Relaxed structures: HfAuZn4

Films of HfAuZn4 with (11-20) faces were cut to different thicknesses. Each has the bulk's composition, and bare surfaces. The in-plane lattice was held at the bulk's, and all atoms relaxed.

The (11-20) surface of HfAuZn4 (P6/mmm), 4.3 Å film, relaxed in r2SCAN:
12
Lattice="5.9027 0 0 0 7.4473 0 0 0 15.1377" pbc="T T F"
Zn 1.62 1.378 6.306
Zn 4.283 1.378 6.306
Zn 1.62 6.07 6.306
Zn 4.283 6.07 6.306
Au 2.951 3.724 6.457
Hf 0 3.724 7.053
Hf 0 0 8.085
Au 2.951 0 8.681
Zn 1.62 2.346 8.832
Zn 4.283 2.346 8.832
Zn 1.62 5.101 8.832
Zn 4.283 5.101 8.832

The (11-20) surface of HfAuZn4 (P6/mmm), 4.3 Å film, relaxed in PBEsol:
12
Lattice="5.8583 0 0 0 7.4065 0 0 0 15.1377" pbc="T T F"
Zn 1.598 1.369 6.308
Zn 4.26 1.369 6.308
Zn 1.598 6.037 6.308
Zn 4.26 6.037 6.308
Au 2.929 3.703 6.506
Hf 0 3.703 7.053
Hf 0 0 8.085
Au 2.929 0 8.631
Zn 1.598 2.334 8.83
Zn 4.26 2.334 8.83
Zn 1.598 5.072 8.83
Zn 4.26 5.072 8.83

The (11-20) surface of HfAuZn4 (P6/mmm), 6.4 Å film, relaxed in r2SCAN:
18
Lattice="5.9027 0 0 0 7.4473 0 0 0 17.2754" pbc="T T F"
Zn 1.601 1.287 6.332
Zn 4.301 1.287 6.332
Zn 1.601 6.16 6.332
Zn 4.301 6.16 6.332
Au 2.951 3.724 6.471
Hf 0 3.724 6.84
Hf 0 0 8.638
Au 2.951 0 8.638
Zn 1.63 2.402 8.638
Zn 4.272 2.402 8.638
Zn 1.63 5.045 8.638
Zn 4.272 5.045 8.638
Hf 0 3.724 10.435
Au 2.951 3.724 10.805
Zn 1.601 1.287 10.943
Zn 4.301 1.287 10.943
Zn 1.601 6.16 10.943
Zn 4.301 6.16 10.943

The (11-20) surface of HfAuZn4 (P6/mmm), 6.4 Å film, relaxed in PBEsol:
18
Lattice="5.8583 0 0 0 7.4065 0 0 0 17.2754" pbc="T T F"
Zn 1.578 1.282 6.351
Zn 4.28 1.282 6.351
Zn 1.578 6.124 6.351
Zn 4.28 6.124 6.351
Au 2.929 3.703 6.481
Hf 0 3.703 6.828
Hf 0 0 8.638
Au 2.929 0 8.638
Zn 1.613 2.397 8.638
Zn 4.246 2.397 8.638
Zn 1.613 5.009 8.638
Zn 4.246 5.009 8.638
Hf 0 3.703 10.448
Au 2.929 3.703 10.794
Zn 1.578 1.282 10.925
Zn 4.28 1.282 10.925
Zn 1.578 6.124 10.925
Zn 4.28 6.124 10.925

The (11-20) surface of HfAuZn4 (P6/mmm), 8.6 Å film, relaxed in r2SCAN:
24
Lattice="5.9027 0 0 0 7.4473 0 0 0 19.4131" pbc="T T F"
Zn 1.625 1.305 6.371
Zn 4.278 1.305 6.371
Zn 1.625 6.143 6.371
Zn 4.278 6.143 6.371
Hf 0 3.724 6.587
Au 2.951 3.724 6.639
Hf 0 0 8.403
Au 2.951 0 8.669
Zn 1.436 2.485 8.659
Zn 4.466 2.485 8.659
Zn 1.436 4.962 8.659
Zn 4.466 4.962 8.659
Au 2.951 3.724 10.744
Zn 1.436 1.238 10.754
Zn 4.466 1.238 10.754
Zn 1.436 6.209 10.754
Zn 4.466 6.209 10.754
Hf 0 3.724 11.01
Hf 0 0 12.826
Au 2.951 0 12.774
Zn 1.625 2.419 13.042
Zn 4.278 2.419 13.042
Zn 1.625 5.028 13.042
Zn 4.278 5.028 13.042

The (11-20) surface of HfAuZn4 (P6/mmm), 8.6 Å film, relaxed in PBEsol:
24
Lattice="5.8583 0 0 0 7.4065 0 0 0 19.4131" pbc="T T F"
Zn 1.6 1.298 6.385
Zn 4.258 1.298 6.385
Zn 1.6 6.108 6.385
Zn 4.258 6.108 6.385
Hf 0 3.703 6.605
Au 2.929 3.703 6.65
Hf 0 0 8.425
Au 2.929 0 8.652
Zn 1.44 2.469 8.663
Zn 4.418 2.469 8.663
Zn 1.44 4.937 8.663
Zn 4.418 4.937 8.663
Zn 1.44 1.234 10.75
Zn 4.418 1.234 10.75
Au 2.929 3.703 10.761
Zn 1.44 6.172 10.75
Zn 4.418 6.172 10.75
Hf 0 3.703 10.988
Hf 0 0 12.808
Au 2.929 0 12.763
Zn 1.6 2.405 13.028
Zn 4.258 2.405 13.028
Zn 1.6 5.002 13.028
Zn 4.258 5.002 13.028
